Crystal record: BaBi2O6 (Fddd)

The starting structure is a guess, made by putting other elements into another crystal's structure, and relaxing or resizing it with learned potentials.

We optimised the atoms and lattice with plane-wave HSE06, keeping the symmetry. For comparison we relaxed it with r2SCAN and the machine-learned potential MACE-MPA-0.

Computing times, on virtual CPUs of a shared AMD EPYC server
Method | k-points | One run
HSE06 | 4×4×4 | 93 s on 4 CPUs
r2SCAN | 4×4×4 | 83 s on 1 CPU
r2SCAN+rVV10 | 4×4×4 | 46 s on 1 CPU
HSEsol | 2×2×2 | 53 s on 1 CPU
MACE-MPA-0 | n/a | under 1 s on 1 CPU
One run is the wall time to compute the 18-atom cell from scratch, at fixed geometry with those k-points, plus any analysis of its bands, orbitals and charges, which differs between methods.

Spin-orbit coupling is left out of the properties listed below, though the crystal holds Bi.

The crystal is orthorhombic (Fddd). Its primitive cell in POSCAR format:
BaBi2O6
1.0
0 4.0559 9.6076
3.9611 0 9.6076
3.9611 4.0559 0
O Ba Bi
12 2 4
Direct
0.4165 0.0835 0.0835
0.8335 0.1665 0.1665
0.0835 0.4165 0.4165
0.1665 0.8335 0.8335
0.9378 0.3664 0.054
0.3122 0.8836 0.196
0.3664 0.9378 0.6418
0.8836 0.3122 0.6082
0.6418 0.054 0.3664
0.6082 0.196 0.8836
0.054 0.6418 0.9378
0.196 0.6082 0.3122
0.75 0.75 0.75
0.5 0.5 0.5
0.1654 0.1654 0.3346
0.0846 0.0846 0.9154
0.3346 0.3346 0.1654
0.9154 0.9154 0.0846

At 0 K, PBEsol in a DFT program finds almost no stiffness against one strain.

Property | Method and value
Band gap (eV) | HSE06 gives 2.61, r2SCAN gives 1.61
Formation energy (eV/atom) | HSE06 gives −1.293, r2SCAN gives −1.473, MACE-MPA-0 gives −1.509
Volume per atom (Å³) | HSE06 gives 17.15, r2SCAN gives 17.36, MACE-MPA-0 gives 18.28
Harmonic-mean electron mass (m_e) | r2SCAN gives 0.456

In HSE06 the gap is direct.

A sample of this composition has been made, with a cell that fits P-31m (Spooner et al., 2021).